Relaxed structures: KMnSe2

In KMnSe2, every K atom was replaced by Na or Cs. Each began in the structure of KMnSe2, and the atoms and the lattice relaxed within its symmetry.

KMnSe2 (I-4m2), spin-polarized, relaxed in r2SCAN (our DFT code):
{"group": "I-4m2", "cell": {"a": 3.915, "c": 13.954}, "sites": [["K", "2a", 0, 0, 0], ["Mn", "2c", 0, 0.5, 0.25], ["Se", "4e", 0, 0, 0.3557]]}

KMnSe2 (I-4m2), spin-polarized, relaxed in PBEsol (our DFT code):
{"group": "I-4m2", "cell": {"a": 3.878, "c": 13.468}, "sites": [["K", "2a", 0, 0, 0], ["Mn", "2c", 0, 0.5, 0.25], ["Se", "4e", 0, 0, 0.3545]]}

KMnSe2 (I-4m2), spin-polarized, relaxed in BEEF-vdW (VASP):
{"group": "I-4m2", "cell": {"a": 3.982, "c": 14.042}, "sites": [["K", "2a", 0, 0, 0], ["Mn", "2c", 0, 0.5, 0.25], ["Se", "4e", 0, 0, 0.3538]]}

KMnSe2 (I-4m2), spin-polarized, relaxed in TM (VASP):
{"group": "I-4m2", "cell": {"a": 3.854, "c": 13.726}, "sites": [["K", "2a", 0, 0, 0], ["Mn", "2c", 0, 0.5, 0.25], ["Se", "4e", 0, 0, 0.3563]]}

KMnSe2 (I-4m2), spin-polarized, relaxed in HSE06 (our DFT code) (doubtful: it relaxed to a cell whose proportions differ from the given one's by over 8%):
{"group": "I-4m2", "cell": {"a": 3.852, "c": 14.851}, "sites": [["K", "2a", 0, 0, 0], ["Mn", "2c", 0, 0.5, 0.25], ["Se", "4e", 0, 0, 0.3575]]}

KMnSe2 (I-4m2), spin-polarized, relaxed in LDA (CP2K):
{"group": "I-4m2", "cell": {"a": 3.836, "c": 13.217}, "sites": [["K", "2a", 0, 0, 0], ["Mn", "2c", 0, 0.5, 0.25], ["Se", "4e", 0, 0, 0.3569]]}

NaMnSe2 (I-4m2), spin-polarized, relaxed in BEEF-vdW (VASP):
{"group": "I-4m2", "cell": {"a": 3.808, "c": 13.381}, "sites": [["Mn", "2c", 0, 0.5, 0.25], ["Na", "2a", 0, 0, 0], ["Se", "4e", 0, 0, 0.3658]]}

NaMnSe2 (I-4m2), spin-polarized, relaxed in HSE06 (our DFT code):
{"group": "I-4m2", "cell": {"a": 3.706, "c": 14.169}, "sites": [["Mn", "2c", 0, 0.5, 0.25], ["Na", "2a", 0, 0, 0], ["Se", "4e", 0, 0, 0.3675]]}

NaMnSe2 (I-4m2), spin-polarized, relaxed in LDA (CP2K):
{"group": "I-4m2", "cell": {"a": 3.708, "c": 12.798}, "sites": [["Mn", "2c", 0, 0.5, 0.25], ["Na", "2a", 0, 0, 0], ["Se", "4e", 0, 0, 0.3665]]}

CsMnSe2 (I-4m2), spin-polarized, relaxed in r2SCAN (our DFT code):
{"group": "I-4m2", "cell": {"a": 4.038, "c": 15.008}, "sites": [["Cs", "2a", 0, 0, 0], ["Mn", "2c", 0, 0.5, 0.25], ["Se", "4e", 0, 0, 0.3439]]}

CsMnSe2 (I-4m2), spin-polarized, relaxed in PBEsol (our DFT code):
{"group": "I-4m2", "cell": {"a": 4.026, "c": 14.189}, "sites": [["Cs", "2a", 0, 0, 0], ["Mn", "2c", 0, 0.5, 0.25], ["Se", "4e", 0, 0, 0.3417]]}

CsMnSe2 (I-4m2), spin-polarized, relaxed in BEEF-vdW (VASP):
{"group": "I-4m2", "cell": {"a": 4.156, "c": 14.81}, "sites": [["Cs", "2a", 0, 0, 0], ["Mn", "2c", 0, 0.5, 0.25], ["Se", "4e", 0, 0, 0.3409]]}

CsMnSe2 (I-4m2), spin-polarized, relaxed in HSE06 (our DFT code):
{"group": "I-4m2", "cell": {"a": 4.013, "c": 15.597}, "sites": [["Cs", "2a", 0, 0, 0], ["Mn", "2c", 0, 0.5, 0.25], ["Se", "4e", 0, 0, 0.347]]}
